Computed properties of PdRuCo8 (P2/c)

This crystal was derived from RuCo4 (C2/m; itself made from Co by substitution) by making a 2 + 2 superlattice of Ru and Pd (010) planes ({110} on the underlying cubic axes).

The DFT code relaxed the cell in PBEsol, with the DFT code's soft PAW datasets, plane waves to 420 eV, Gaussian smearing of 0.1 eV. That geometry also served for r2SCAN. A copy was also relaxed with the machine-learned potential MACE-MPA-0.

Computing times, on virtual CPUs of a shared Intel Xeon (Granite Rapids) server
Method | k-points | One run
PBEsol | 7×6×5 | 2.2 min on 16 CPUs
r2SCAN | 7×6×5 | 8.3 min on 4 CPUs
MACE-MPA-0 | n/a | under 1 s on 1 CPU
One run is the wall time to compute the 20-atom cell from scratch, at fixed geometry with those k-points, plus any analysis of its bands, orbitals and charges, which differs between methods.

The density of states is a broadened average over interpolated bands, and can be 20% or more from the value at the Fermi level itself. The spins were started parallel, and another order may lie lower.

data_PdRuCo8
_symmetry_space_group_name_H-M 'P2/c'
_symmetry_Int_Tables_number 13
_cell_length_a 6.135
_cell_length_b 5.103
_cell_length_c 8.321
_cell_angle_alpha 90
_cell_angle_beta 120.66
_cell_angle_gamma 90
loop_
_atom_site_label
_atom_site_fract_x
_atom_site_fract_y
_atom_site_fract_z
Co1 0.5862 0.3703 0.1442
Co2 0.589 0.1208 0.6466
Co3 0.2128 0.6283 0.0568
Co4 0.2055 0.1209 0.0571
Pd1 0 0.6243 0.25
Ru1 0 0.1254 0.25

Property | PBEsol | MACE-MPA-0 | r2SCAN
Formation energy (eV/atom) | 0.124 | 0.114 | n/a
Spin moment per atom (μB) | 1.32 | n/a | 1.64
Volume per atom (Å³) | 11.20 | 11.81 | n/a
Bulk modulus (GPa) | n/a | 190 | n/a
Density of states within 0.4 eV of E_F (states/eV per atom) | 1.33 | n/a | 0.84

It has no band gap in PBEsol, and the states at the Fermi level are mainly Co d.

At 0 K, MACE-MPA-0 finds no imaginary vibration in a supercell of 80 atoms. In PBEsol it is unstable against its elements.